Relaxed structures: WN

The crystal structure of WN was changed from WC type to zinc blende or NiAs type. The composition was held, and the atoms and the lattice relaxed within each structure's symmetry.

WN (P63/mmc), relaxed in PBEsol (VASP):
{"group": "P6_3/mmc", "cell": {"a": 2.829, "c": 5.753}, "sites": [["N", "2c", "1/3", "2/3", 0.25], ["W", "2a", 0, 0, 0]]}
